Relaxed structures: Rb2CrF6

One point defect at a time was put into Rb2CrF6: F vacancy; Rb interstitial. The perfect cell has 36 atoms. Its lattice was held, and the atoms relaxed.

Rb2CrF6 (Fm-3m), spin-polarized, relaxed in r2SCAN:
{"group": "Fm-3m", "cell": {"a": 8.481}, "sites": [["Cr", "4a", 0, 0, 0], ["F", "24e", 0, 0, 0.2155], ["Rb", "8c", 0.25, 0.25, 0.25]]}

Rb2CrF6 (Fm-3m), spin-polarized, relaxed in PBEsol:
{"group": "Fm-3m", "cell": {"a": 8.495}, "sites": [["Cr", "4a", 0, 0, 0], ["F", "24e", 0, 0, 0.215], ["Rb", "8c", 0.25, 0.25, 0.25]]}

A neutral F vacancy in Rb2CrF6 (Fm-3m), 36-atom cell, spin-polarized, relaxed in r2SCAN:
{"group": "P4mm", "cell": {"a": 8.481, "c": 8.481}, "sites": [["Cr", "1a", 0, 0, 0.0083], ["Cr", "1b", 0.5, 0.5, 0.0018], ["Cr", "2c", 0, 0.5, 0.503], ["F", "1a", 0, 0, 0.2268], ["F", "1a", 0, 0, 0.7875], ["F", "1b", 0.5, 0.5, 0.2147], ["F", "2c", 0, 0.5, 0.2883], ["F", "2c", 0, 0.5, 0.7172], ["F", "4e", 0, 0.2148, 0.0072], ["F", "4e", 0, 0.2806, 0.5018], ["F", "4f", 0.2153, 0.5, 0.5046], ["F", "4f", 0.2855, 0.5, 0.9731], ["Rb", "4d", 0.2363, 0.2363, 0.7472], ["Rb", "4d", 0.246, 0.246, 0.2558]]}

A neutral F vacancy in Rb2CrF6 (Fm-3m), 36-atom cell, spin-polarized, relaxed in PBEsol:
{"group": "P4mm", "cell": {"a": 8.495, "c": 8.495}, "sites": [["Cr", "1a", 0, 0, 0.0094], ["Cr", "1b", 0.5, 0.5, 0.9994], ["Cr", "2c", 0, 0.5, 0.5034], ["F", "1a", 0, 0, 0.2255], ["F", "1a", 0, 0, 0.7908], ["F", "1b", 0.5, 0.5, 0.2102], ["F", "2c", 0, 0.5, 0.2875], ["F", "2c", 0, 0.5, 0.7186], ["F", "4e", 0, 0.2159, 0.0081], ["F", "4e", 0, 0.2832, 0.5024], ["F", "4f", 0.2167, 0.5, 0.5045], ["F", "4f", 0.2875, 0.5, 0.9701], ["Rb", "4d", 0.2369, 0.2369, 0.7486], ["Rb", "4d", 0.2463, 0.2463, 0.2564]]}

A neutral Rb interstitial in Rb2CrF6 (Fm-3m), 36-atom cell, spin-polarized, relaxed in r2SCAN:
37
Lattice="0 -8.4813 0 -8.4813 0 0 0 0 -8.4813" pbc="T T T"
F -1.827 -8.473 -8.477
F -8.461 -6.633 -8.476
F -4.23 -2.417 -8.424
F -2.478 -4.242 -7.979
F -4.777 -4.297 -6.716
F -8.458 0.001 -6.607
Rb -6.442 -6.498 -6.413
Rb -1.977 -6.478 -6.393
Rb -6.398 -1.971 -6.448
Rb -2.008 -1.952 -6.414
F -4.201 -8.159 -6.044
F -8.014 -4.228 -6.004
F -1.761 -4.21 -4.745
F -4.214 -1.8 -4.613
F -6.055 -0.001 -4.262
Cr -4.222 -8.476 -4.241
F -2.39 -8.471 -4.22
F -0.001 -6.061 -4.25
Cr -8.463 -4.236 -4.241
Rb -4.222 -4.236 -4.241
F -8.444 -2.411 -4.232
F -4.231 -6.671 -3.869
F -6.684 -4.262 -3.738
F -0.431 -4.243 -2.478
F -4.244 -0.313 -2.438
Rb -6.437 -6.519 -2.068
Rb -6.468 -1.993 -2.089
Rb -2.003 -1.974 -2.069
Rb -2.047 -6.501 -2.034
F -8.468 -8.472 -1.875
F -3.668 -4.174 -1.766
F -5.967 -4.23 -0.503
F -4.215 -6.054 -0.058
Cr -8.463 -8.476 0
F -6.618 -8.48 -0.005
Cr -4.222 -4.236 0
F -8.465 -1.839 -0.007

A neutral Rb interstitial in Rb2CrF6 (Fm-3m), 36-atom cell, spin-polarized, relaxed in PBEsol:
37
Lattice="0 -8.4953 0 -8.4953 0 0 0 0 -8.4953" pbc="T T T"
F -1.828 -8.486 -8.485
F -8.474 -6.644 -8.483
F -4.227 -2.418 -8.391
F -2.478 -4.268 -7.981
F -4.783 -4.344 -6.736
F -8.466 -0.008 -6.647
Rb -6.407 -1.991 -6.494
Rb -6.464 -6.51 -6.447
Rb -1.956 -6.486 -6.414
Rb -1.995 -1.972 -6.443
F -4.2 -8.073 -6.031
F -7.999 -4.231 -6.01
F -1.753 -4.224 -4.767
F -4.221 -1.78 -4.71
F -6.064 -8.492 -4.278
F -8.489 -6.076 -4.261
Cr -4.229 -8.49 -4.248
F -2.395 -8.488 -4.218
Cr -8.477 -4.243 -4.248
Rb -4.229 -4.243 -4.248
F -8.465 -2.409 -4.235
F -4.238 -6.705 -3.786
F -6.706 -4.261 -3.73
F -0.46 -4.254 -2.486
F -4.259 -0.412 -2.465
Rb -6.463 -6.514 -2.053
Rb -6.503 -1.999 -2.082
Rb -2.051 -6.495 -2.003
Rb -1.994 -1.975 -2.049
F -8.488 -8.477 -1.849
F -3.676 -4.142 -1.76
F -5.98 -4.217 -0.515
F -4.232 -6.068 -0.105
Cr -8.477 -8.49 0
Cr -4.229 -4.243 0
F -8.48 -1.841 -0.013
F -6.63 0.001 -0.011
